Relaxed structures: TiGeO4

In TiGeO4, every Ti atom was replaced by Sn or Hf. Each began in the structure of TiGeO4, and the atoms and the lattice relaxed within its symmetry.

SnGeO4 (Cmmm), held on the lattice of TiGeO4, relaxed in PBEsol (VASP):
{"group": "Cmmm", "cell": {"a": 6.403, "b": 6.429, "c": 2.894}, "sites": [["Ge", "2b", 0, 0.5, 0], ["O", "4g", 0.2118, 0, 0], ["O", "4j", 0, 0.3149, 0.5], ["Sn", "2d", 0, 0, 0.5]]}
